Computed properties of AuAg2Zn (P4/mmm)

This crystal was derived from AuCu2Zn (P4/mmm) by replacing Cu by Ag.

How was it computed?
Our DFT code relaxed the cell in r2SCAN, with our DFT code's soft PAW datasets, plane waves to 500 eV, Gaussian smearing of 0.1 eV. A copy was also relaxed with PBEsol (our DFT code).

Computing times, on virtual CPUs of a shared AMD EPYC server
Method | k-points | One run
r2SCAN (our DFT code) | 9×9×10 | 28 s on 1 CPU
PBEsol (our DFT code) | 9×9×10 | 16 s on 1 CPU
rMS-RPBEl (VASP) | 9×9×10 | not given
r2SCAN+SOC (our DFT code) | 9×9×10 | 50 s on 1 CPU
HSE06 (our DFT code) | 7×7×8 | 50 s on 2 CPUs
HISS (our DFT code) | 7×7×8 | 51 s on 2 CPUs
One run is the wall time to compute the 4-atom cell from scratch, at fixed geometry with those k-points, plus any analysis of its bands, orbitals and charges, which differs between methods.

The plasma energy is the unscreened one, from the bands' slopes on the Fermi surface, which was sampled on a fine grid of its own, and not on the k-mesh. It is not the plasmon's energy, which is shifted by transitions between bands. Among metals that have been measured, Drude fits to optical data mostly come within 10% of such values for simple and noble metals. They are up to about 40% lower for transition metals and their compounds, and lower still for strongly correlated ones. The mean over directions is a root mean square. Spin-orbit coupling can matter with Au: in tests on metals with 5d elements, it lowered the plasma energy by 5% typically and 17% at most. The resistivity is only the part that phonons cause in a perfect, ordered crystal, by the Boltzmann equation with harmonic phonons and no thermal expansion. In tests, half of 74 compounds measured 1.1 to 2 times r2SCAN's value, or 1.2 to 2.1 times PBEsol's, in part from their defects. A quarter measured more, carbides often several times as much, and a few about a third less than was computed. Spin-orbit coupling is left out, and can matter with Au: in tests with Ta, W, Re, Ir and Pt, leaving it out put the resistivity 4 to 36% low. The mean over directions is the inverse of the mean conductivity, and is near a polycrystal's value.

Where are the atoms?
data_AuAg2Zn
_symmetry_space_group_name_H-M 'P4/mmm'
_symmetry_Int_Tables_number 123
_cell_length_a 3.994
_cell_length_b 3.994
_cell_length_c 4.139
_cell_angle_alpha 90
_cell_angle_beta 90
_cell_angle_gamma 90
loop_
_atom_site_label
_atom_site_fract_x
_atom_site_fract_y
_atom_site_fract_z
Ag1 0 0.5 0.5
Zn1 0.5 0.5 0
Au1 0 0 0

What does the calculation predict?
Property | Method and value
Formation energy (eV/atom) | r2SCAN gives −0.090, PBEsol gives −0.103
Volume per atom (Å³) | r2SCAN gives 16.51, PBEsol gives 16.03
Resistivity from phonons at 300 K (mean over directions), in μΩ cm | PBEsol gives 5.52
Drude plasma energy (mean over directions), in eV | r2SCAN gives 8.51, PBEsol gives 8.21

It has no band gap in r2SCAN. It has none in HSE06 or HISS either.

What is known of its stability?
At 0 K, PBEsol finds no imaginary vibration in a supercell of 256 atoms.